Crystal record: HfTi3Ni4Ga2Bi2 (C2)

This crystal was modelled from Hf2Ni2GaBi (I-42d) by replacing 75% of the Hf by Ti in an ordered pattern.

VASP relaxed the cell in HSE06, with PBE PAW potentials (Ti_sv, Ni, Ga_d, Hf_pv, Bi_d), a 450 eV cutoff, Gaussian smearing of 0.02 eV, 25% exact exchange screened at 0.2 1/Å, and energies, forces and stresses corrected to twice the k-points along each axis by r2SCAN's change. A copy was also relaxed with r2SCAN (VASP).

Computing times, on virtual CPUs of a shared Intel Xeon server
Method | k-points | One run
HSE06 (VASP) | 2×2×2 | 9.5 min on 16 CPUs
r2SCAN (VASP) | 6×6×6 | 6.2 min on 16 CPUs
One run is the wall time to compute the 12-atom cell from scratch, at fixed geometry with those k-points, plus any analysis of its bands, orbitals and charges, which differs between methods. Semilocal runs correct the energies, forces and stresses of HSE06 (VASP) for a coarse k-mesh, and a single run's time leaves them out.

In a related crystal, the band gap still moved on a denser k-mesh. The properties listed below are for a state with no moment on Ni. Spin-orbit coupling is left out of the properties listed below, though the crystal holds Bi. The HSE06 k-mesh is coarse, which can put its gap about 0.1 eV off.

The crystal is monoclinic (C2). Its primitive cell in POSCAR format:
HfTi3Ni4Ga2Bi2
1.0
-2.9182 2.943 5.8678
2.9182 -2.943 5.8678
2.9418 2.9665 -5.8678
Ni Ga Ti Hf Bi
4 2 3 1 2
Direct
0.6365 0.6227 0.5051
0.3716 0.8899 0.0139
0.1176 0.1314 0.4949
0.876 0.3577 0.9861
0.7503 0.2503 0.5
0.0009 0.0009 0
0.99 0.49 0.5
0.5111 0.0111 0.5
0.2397 0.2397 0
0.7581 0.7581 0
0.25 0.75 0.5
0.4982 0.4982 0

At 0 K, the machine-learned potential SevenNet-l3i5 finds no imaginary vibration at the zone centre. Its HSE06 energy of mixing from Hf2Ni2GaBi and Ti2Ni2GaBi in the I-42d structure is +8 meV/atom.

Property | Method and value
Band gap (eV) | HSE06 gives 0.62, r2SCAN gives 0.48
Formation energy (eV/atom) | HSE06 gives −0.509, r2SCAN gives −0.482
Volume per atom (Å³) | HSE06 gives 16.93, r2SCAN gives 17.12

In HSE06 the gap is direct; the valence edge is mainly Ti d; the conduction edge is mainly Ni d and Ti d.